Relaxed structures: Ca2Rh3Ni

In Ca2Rh3Ni, one Ni atom in 4 was replaced by Mn, Co or Pt. All runs used one cell of 24 atoms, in which the atoms and the lattice relaxed.

Ca2Rh3Ni (R-3m), relaxed in PBEsol:
{"group": "R-3m", "cell": {"a": 5.265, "c": 12.423}, "sites": [["Ca", "6c", 0, 0, 0.3748], ["Ni", "3a", 0, 0, 0], ["Rh", "9d", 0, 0.5, 0.5]]}

Mn substituting for Ni in Ca2Rh3Ni (R-3m), 1 in 4, spin-polarized, relaxed in PBEsol:
{"group": "R-3m", "cell": {"a": 10.607, "c": 12.352}, "sites": [["Ca", "6c", 0, 0, 0.3739], ["Ca", "18h", 0.0047, 0.5024, 0.3753], ["Mn", "3a", 0, 0, 0], ["Ni", "9e", 0, 0.5, 0], ["Rh", "18g", 0, 0.2489, 0.5], ["Rh", "18h", 0.0843, 0.1687, 0.1637]]}

Co substituting for Ni in Ca2Rh3Ni (R-3m), 1 in 4, spin-polarized, relaxed in PBEsol:
{"group": "R-3m", "cell": {"a": 10.553, "c": 12.375}, "sites": [["Ca", "6c", 0, 0, 0.3743], ["Ca", "18h", 0.0016, 0.5008, 0.3748], ["Co", "3a", 0, 0, 0], ["Ni", "9e", 0, 0.5, 0], ["Rh", "18g", 0, 0.2505, 0.5], ["Rh", "18h", 0.0838, 0.1675, 0.1644]]}

Pt substituting for Ni in Ca2Rh3Ni (R-3m), 1 in 4, relaxed in PBEsol:
{"group": "R-3m", "cell": {"a": 10.539, "c": 12.579}, "sites": [["Ca", "6c", 0, 0, 0.376], ["Ca", "18h", 0, 0.5, 0.3746], ["Ni", "9e", 0, 0.5, 0], ["Pt", "3a", 0, 0, 0], ["Rh", "18g", 0, 0.2499, 0.5], ["Rh", "18h", 0.0843, 0.1686, 0.1709]]}
